Relaxed structures: Sc2InN3

Biaxial strain was applied to Sc2InN3 in the (001) plane. Positive strain is tensile. Indices refer to the conventional cell of the ordered crystal (C2/m). On the cubic axes of the simpler crystal in which Sc and In aren't told apart, (001) is of the type {311}. The atoms and the rest of the lattice relaxed, so that the only stress is the imposed one.

Sc2InN3 (C2/m), -0.8% biaxial strain in the (001) plane, relaxed in LDA (VASP):
{"group": "C2/m", "cell": {"a": 10.451, "b": 3.16, "c": 9.073, "beta": 115.46}, "sites": [["In", "4i", 0.1687, 0.5, 0.5886], ["N", "2a", 0, 0, 0], ["N", "2c", 0, 0, 0.5], ["N", "4i", 0.1599, 0.5, 0.324], ["N", "4i", 0.1662, 0.5, 0.8419], ["Sc", "4i", 0, 0, 0.2479], ["Sc", "4i", 0.166, 0.5, 0.0806]]}

Sc2InN3 (C2/m), -1.6% biaxial strain in the (001) plane, relaxed in LDA (VASP):
{"group": "C2/m", "cell": {"a": 10.367, "b": 3.134, "c": 9.105, "beta": 115.19}, "sites": [["In", "4i", 0.1689, 0.5, 0.589], ["N", "2a", 0, 0, 0], ["N", "2c", 0, 0, 0.5], ["N", "4i", 0.16, 0.5, 0.3236], ["N", "4i", 0.1662, 0.5, 0.8421], ["Sc", "4i", 0.0002, 0, 0.7524], ["Sc", "4i", 0.1659, 0.5, 0.0804]]}

Sc2InN3 (C2/m), -2.4% biaxial strain in the (001) plane, relaxed in LDA (VASP):
{"group": "C2/m", "cell": {"a": 10.282, "b": 3.109, "c": 9.138, "beta": 114.9}, "sites": [["In", "4i", 0.1691, 0.5, 0.5893], ["N", "2a", 0, 0, 0], ["N", "2c", 0, 0, 0.5], ["N", "4i", 0.1601, 0.5, 0.3231], ["N", "4i", 0.1662, 0.5, 0.8424], ["Sc", "4i", 0.0005, 0, 0.7527], ["Sc", "4i", 0.1657, 0.5, 0.0801]]}

Sc2InN3 (C2/m), -2.4% biaxial strain in the (001) plane, other dimensions held, relaxed in LDA (VASP):
{"group": "C2/m", "cell": {"a": 10.282, "b": 3.109, "c": 8.999, "beta": 115.16}, "sites": [["In", "4i", 0.1689, 0.5, 0.5888], ["N", "2a", 0, 0, 0], ["N", "2c", 0, 0, 0.5], ["N", "4i", 0.1598, 0.5, 0.324], ["N", "4i", 0.1664, 0.5, 0.8419], ["Sc", "4i", 0.0005, 0, 0.752], ["Sc", "4i", 0.1658, 0.5, 0.0808]]}
